HfTiPt3Ni3 (Fmmm)

This crystal was built from Ti2Pt3Ni3 (Pmmm) by replacing 50% of the Ti by Hf in an ordered pattern.

We optimised the atoms and lattice with plane-wave r2SCAN in VASP, keeping the symmetry. We then ran BEEF-vdW (VASP) on the result. For comparison we relaxed it with PBEsol (VASP) and the machine-learned potential MACE-MPA-0.

Computing times, on virtual CPUs of a shared Intel Xeon server
Method | k-points | One run
r2SCAN (VASP) | 6×6×6 | not given
r2SCAN (GPAW) | 6×6×6 | 44 min on 8 CPUs
PBEsol (VASP) | 6×6×6 | not given
BEEF-vdW (VASP) | 6×6×6 | not given
MACE-MPA-0 | n/a | under 1 s on 1 CPU
One run is the wall time to compute the 16-atom cell from scratch, at fixed geometry with those k-points, plus any analysis of its bands, orbitals and charges, which differs between methods.

The properties listed below are for a state with no moment on Ni. BEEF-vdW is a GGA with nonlocal correlation for dispersion forces, fitted with surface chemistry in mind. The density of states is a broadened average over interpolated bands, and can be 20% or more from the value at the Fermi level itself. A review of the runs doubts the density of states, as the average over energy may be far from the value at the Fermi level itself, and can even change the other way.

{"space_group": "Fmmm (No. 69)", "abc_angstrom": [7.57, 7.707, 15.22], "angles": [90, 90, 90], "sites": [["Hf", "8i", 0, 0, 0.1273], ["Ti", "8i", 0, 0, 0.3693], ["Ni", "8d", 0.25, 0, 0.25], ["Ni", "8c", 0, 0.25, 0.25], ["Ni", "8h", 0, 0.2529, 0], ["Pt", "8g", 0.2586, 0, 0], ["Pt", "16j", 0.25, 0.25, 0.1297]]}

Method | Formation energy (eV/atom) | Volume per atom (Å³) | Bulk modulus (GPa) | Density of states within 0.4 eV of E_F (states/eV per atom)
r2SCAN | −0.804 | 13.88 | n/a | 0.46
PBEsol | −0.794 | 13.64 | n/a | 0.51
MACE-MPA-0 | −0.767 | 14.17 | 220 | n/a
BEEF-vdW | n/a | n/a | n/a | 0.57

It has no band gap in r2SCAN, and the states at the Fermi level are mainly Ti d and Ni d.

At 0 K, MACE-MPA-0 finds no imaginary vibration in a supercell of 64 atoms. Its r2SCAN energy of mixing from Ti2Pt3Ni3 and Hf2Pt3Ni3 in the Pmmm structure is +9 meV/atom.